Relaxed structures: Sr2NbTiO6

Biaxial strain was applied to Sr2NbTiO6 in the (001) plane. Positive strain is tensile. The atoms and the rest of the lattice relaxed, so that the only stress is the imposed one.

Sr2NbTiO6 (P4/mmm), -1% biaxial strain in the (001) plane, relaxed in PBEsol (Quantum ESPRESSO):
{"group": "P4/mmm", "cell": {"a": 5.535, "c": 3.991}, "sites": [["Nb", "1c", 0.5, 0.5, 0], ["O", "1b", 0, 0, 0.5], ["O", "1d", 0.5, 0.5, 0.5], ["O", "4j", 0.2483, 0.2483, 0], ["Sr", "2e", 0, 0.5, 0.5], ["Ti", "1a", 0, 0, 0]]}

Sr2NbTiO6 (P4/mmm), -0.5% biaxial strain in the (001) plane, relaxed in PBEsol (Quantum ESPRESSO):
{"group": "P4/mmm", "cell": {"a": 5.563, "c": 3.981}, "sites": [["Nb", "1c", 0.5, 0.5, 0], ["O", "1b", 0, 0, 0.5], ["O", "1d", 0.5, 0.5, 0.5], ["O", "4j", 0.2485, 0.2485, 0], ["Sr", "2e", 0, 0.5, 0.5], ["Ti", "1a", 0, 0, 0]]}

Sr2NbTiO6 (P4/mmm), +0.5% biaxial strain in the (001) plane, relaxed in PBEsol (Quantum ESPRESSO):
{"group": "P4/mmm", "cell": {"a": 5.619, "c": 3.96}, "sites": [["Nb", "1c", 0.5, 0.5, 0], ["O", "1b", 0, 0, 0.5], ["O", "1d", 0.5, 0.5, 0.5], ["O", "4j", 0.2489, 0.2489, 0], ["Sr", "2e", 0, 0.5, 0.5], ["Ti", "1a", 0, 0, 0]]}

Sr2NbTiO6 (P4/mmm), +1% biaxial strain in the (001) plane, relaxed in PBEsol (Quantum ESPRESSO):
{"group": "P4/mmm", "cell": {"a": 5.647, "c": 3.95}, "sites": [["Nb", "1c", 0.5, 0.5, 0], ["O", "1b", 0, 0, 0.5], ["O", "1d", 0.5, 0.5, 0.5], ["O", "4j", 0.2491, 0.2491, 0], ["Sr", "2e", 0, 0.5, 0.5], ["Ti", "1a", 0, 0, 0]]}

Sr2NbTiO6 (P4/mmm), +1% biaxial strain in the (001) plane, relaxed in r2SCAN (VASP):
{"group": "P4/mmm", "cell": {"a": 5.675, "c": 3.967}, "sites": [["Nb", "1c", 0.5, 0.5, 0], ["O", "1b", 0, 0, 0.5], ["O", "1d", 0.5, 0.5, 0.5], ["O", "4j", 0.2496, 0.2496, 0], ["Sr", "2e", 0, 0.5, 0.5], ["Ti", "1a", 0, 0, 0]]}

Sr2NbTiO6 (P4/mmm), +1% biaxial strain in the (001) plane, other dimensions held, relaxed in PBEsol (Quantum ESPRESSO):
{"group": "P4/mmm", "cell": {"a": 5.647, "c": 3.97}, "sites": [["Nb", "1c", 0.5, 0.5, 0], ["O", "1b", 0, 0, 0.5], ["O", "1d", 0.5, 0.5, 0.5], ["O", "4j", 0.2492, 0.2492, 0], ["Sr", "2e", 0, 0.5, 0.5], ["Ti", "1a", 0, 0, 0]]}
